Relaxed structures: CrSe

Films of CrSe with (10-10) faces were cut to different thicknesses. Each has the bulk's composition, and bare surfaces. The in-plane lattice was held at the bulk's, and all atoms relaxed.

CrSe (P63/mmc), spin-polarized, not the ground state, relaxed in PBE (VASP):
{"group": "P6_3/mmc", "cell": {"a": 3.77, "c": 6.116}, "sites": [["Cr", "2a", 0, 0, 0], ["Se", "2c", "1/3", "2/3", 0.25]]}

The (10-10) surface of CrSe (P63/mmc), 6.5 Å film, spin-polarized, not the ground state, relaxed in PBE (VASP):
8
Lattice="3.77 0 0 0 6.116 0 0 0 18.4416" pbc="T T F"
Se 0 1.529 6.524
Cr 1.885 0.071 7.602
Cr 1.885 2.987 7.602
Se 0 4.587 8.487
Se 1.885 1.529 9.955
Cr 0 3.129 10.839
Cr 0 6.045 10.839
Se 1.885 4.587 11.917

The (10-10) surface of CrSe (P63/mmc), 9.8 Å film, spin-polarized, not the ground state, relaxed in PBE (VASP):
12
Lattice="3.77 0 0 0 6.116 0 0 0 21.7065" pbc="T T F"
Se 0 1.529 6.463
Cr 1.885 0.062 7.544
Cr 1.885 2.996 7.544
Se 0 4.587 8.518
Se 1.885 1.529 9.834
Cr 0 0 10.853
Cr 0 3.058 10.853
Se 1.885 4.587 11.872
Se 0 1.529 13.188
Cr 1.885 3.12 14.163
Cr 1.885 6.054 14.163
Se 0 4.587 15.243

The (10-10) surface of CrSe (P63/mmc), 13.1 Å film, spin-polarized, not the ground state, relaxed in PBE (VASP):
16
Lattice="3.77 0 0 0 6.116 0 0 0 24.9714" pbc="T T F"
Se 0 1.529 6.443
Cr 1.885 0.064 7.528
Cr 1.885 2.994 7.528
Se 0 4.587 8.513
Se 1.885 1.529 9.801
Cr 0 3.065 10.819
Cr 0 6.109 10.819
Se 1.885 4.587 11.909
Se 0 1.529 13.062
Cr 1.885 0.007 14.153
Cr 1.885 3.051 14.153
Se 0 4.587 15.17
Se 1.885 1.529 16.459
Cr 0 3.122 17.443
Cr 0 6.052 17.443
Se 1.885 4.587 18.529
